Relaxed structures: Ag2HgI4

In Ag2HgI4, a fraction x of the Ag atoms was replaced by Cu. Every composition used one cell of 7 atoms with 2 of these sites, and the atoms and the lattice relaxed.

Ag2HgI4 (I-42m), relaxed in rVV10 (VASP):
{"group": "I-42m", "cell": {"a": 6.402, "c": 12.871}, "sites": [["Ag", "4d", 0, 0.5, 0.25], ["Hg", "2a", 0, 0, 0], ["I", "8i", 0.2241, 0.2241, 0.6154]]}

Ag2HgI4 (I-42m), relaxed in BEEF-vdW (VASP):
{"group": "I-42m", "cell": {"a": 6.687, "c": 13.12}, "sites": [["Ag", "4d", 0, 0.5, 0.25], ["Hg", "2a", 0, 0, 0], ["I", "8i", 0.241, 0.241, 0.6204]]}

Ag2HgI4 (I-42m), relaxed in r2SCAN+D3(BJ) (our DFT code):
{"group": "I-42m", "cell": {"a": 6.378, "c": 12.692}, "sites": [["Ag", "4d", 0, 0.5, 0.25], ["Hg", "2a", 0, 0, 0], ["I", "8i", 0.2322, 0.2322, 0.617]]}

Ag2HgI4 (I-42m), relaxed in HISS (our DFT code):
{"group": "I-42m", "cell": {"a": 6.568, "c": 12.746}, "sites": [["Ag", "4d", 0, 0.5, 0.25], ["Hg", "2a", 0, 0, 0], ["I", "8i", 0.2456, 0.2456, 0.6197]]}

CuAgHgI4 (I-4), relaxed in PBEsol (our DFT code):
{"group": "I-4", "cell": {"a": 6.187, "c": 12.342}, "sites": [["Ag", "2c", 0, 0.5, 0.25], ["Cu", "2d", 0, 0.5, 0.75], ["Hg", "2a", 0, 0, 0], ["I", "8g", 0.2148, 0.2455, 0.6256]]}

CuAgHgI4 (I-4), relaxed in r2SCAN (our DFT code):
{"group": "I-4", "cell": {"a": 6.331, "c": 12.511}, "sites": [["Ag", "2c", 0, 0.5, 0.25], ["Cu", "2d", 0, 0.5, 0.75], ["Hg", "2a", 0, 0, 0], ["I", "8g", 0.219, 0.2515, 0.6263]]}

CuAgHgI4 (I-4), relaxed in rVV10 (VASP):
{"group": "I-4", "cell": {"a": 6.31, "c": 12.487}, "sites": [["Ag", "2c", 0, 0.5, 0.25], ["Cu", "2d", 0, 0.5, 0.75], ["Hg", "2a", 0, 0, 0], ["I", "8g", 0.2072, 0.2386, 0.6227]]}

CuAgHgI4 (I-4), relaxed in BEEF-vdW (VASP):
{"group": "I-4", "cell": {"a": 6.505, "c": 12.882}, "sites": [["Ag", "2c", 0, 0.5, 0.25], ["Cu", "2d", 0, 0.5, 0.75], ["Hg", "2a", 0, 0, 0], ["I", "8g", 0.221, 0.254, 0.6275]]}

CuAgHgI4 (I-4), relaxed in r2SCAN+D3(BJ) (our DFT code):
{"group": "I-4", "cell": {"a": 6.256, "c": 12.316}, "sites": [["Ag", "2c", 0, 0.5, 0.25], ["Cu", "2d", 0, 0.5, 0.75], ["Hg", "2a", 0, 0, 0], ["I", "8g", 0.2138, 0.2461, 0.6241]]}

CuAgHgI4 (I-4), relaxed in HISS (our DFT code):
{"group": "I-4", "cell": {"a": 6.377, "c": 12.501}, "sites": [["Ag", "2c", 0, 0.5, 0.25], ["Cu", "2d", 0, 0.5, 0.75], ["Hg", "2a", 0, 0, 0], ["I", "8g", 0.2263, 0.2555, 0.6251]]}

Cu2HgI4 (I-42m), relaxed in HSE06 (our DFT code):
{"group": "I-42m", "cell": {"a": 6.177, "c": 12.618}, "sites": [["Cu", "4d", 0, 0.5, 0.25], ["Hg", "2a", 0, 0, 0], ["I", "8i", 0.2377, 0.2377, 0.632]]}

Cu2HgI4 (I-42m), relaxed in rVV10 (VASP):
{"group": "I-42m", "cell": {"a": 6.125, "c": 12.539}, "sites": [["Cu", "4d", 0, 0.5, 0.25], ["Hg", "2a", 0, 0, 0], ["I", "8i", 0.2223, 0.2223, 0.6299]]}

Cu2HgI4 (I-42m), relaxed in BEEF-vdW (VASP):
{"group": "I-42m", "cell": {"a": 6.232, "c": 13.009}, "sites": [["Cu", "4d", 0, 0.5, 0.25], ["Hg", "2a", 0, 0, 0], ["I", "8i", 0.2332, 0.2332, 0.634]]}

Cu2HgI4 (I-42m), relaxed in r2SCAN+D3(BJ) (our DFT code):
{"group": "I-42m", "cell": {"a": 6.036, "c": 12.394}, "sites": [["Cu", "4d", 0, 0.5, 0.25], ["Hg", "2a", 0, 0, 0], ["I", "8i", 0.2282, 0.2282, 0.6312]]}

Cu2HgI4 (I-42m), relaxed in HISS (our DFT code):
{"group": "I-42m", "cell": {"a": 6.144, "c": 12.496}, "sites": [["Cu", "4d", 0, 0.5, 0.25], ["Hg", "2a", 0, 0, 0], ["I", "8i", 0.2363, 0.2363, 0.6304]]}
